Crystal record: Ga4AlAsBi4 (Imm2)

Ga4AlAsBi4 was derived from Ga4AlAsSb4 (Imm2; itself made from GaSb by substitution) by replacing Sb by Bi.

The geometry is from r2SCAN (VASP, 450 eV cutoff) under symmetry constraints. Values from PBEsol (VASP) and the machine-learned potential PET-OMat-S follow a separate relaxation.

Computing times, on virtual CPUs of a shared Intel Xeon server
Method | k-points | One run
r2SCAN (VASP) | 7×7×7 | 3.9 min on 8 CPUs
PBEsol (VASP) | 7×7×7 | 3.3 min on 6 CPUs
HSE06 (VASP) | 4×4×4 | 57 min on 16 CPUs
PET-OMat-S | n/a | under 1 s on 1 CPU
One run is the wall time to compute the 10-atom cell from scratch, at fixed geometry with those k-points, plus any analysis of its bands, orbitals and charges, which differs between methods.

The density of states is a broadened average over interpolated bands, and can be 20% or more from the value at the Fermi level itself.

data_Ga4AlAsBi4
_symmetry_space_group_name_H-M 'Imm2'
_symmetry_Int_Tables_number 44
_cell_length_a 4.398
_cell_length_b 4.399
_cell_length_c 31.076
_cell_angle_alpha 90
_cell_angle_beta 90
_cell_angle_gamma 90
loop_
_atom_site_label
_atom_site_fract_x
_atom_site_fract_y
_atom_site_fract_z
Al1 0 0 0.4041
Ga1 0 0 0.0078
Ga2 0 0 0.7998
Ga3 0 0 0.1959
Ga4 0 0 0.5925
As1 0 0.5 0.0501
Bi1 0 0.5 0.456
Bi2 0.5 0 0.3518
Bi3 0 0.5 0.2478
Bi4 0.5 0 0.1442

At 0 K, PET-OMat-S finds no imaginary vibration in a supercell of 40 atoms.

Formation energy (eV/atom): r2SCAN gives −0.064, PBEsol gives 0.027, PET-OMat-S gives 0.012
Volume per atom (Å³): r2SCAN gives 30.06, PBEsol gives 29.82, PET-OMat-S gives 31.64
Bulk modulus (GPa): PET-OMat-S gives 38
Density of states at E_F (states/eV per atom): r2SCAN gives 0.04, PBEsol gives 0.09

It has no band gap in r2SCAN.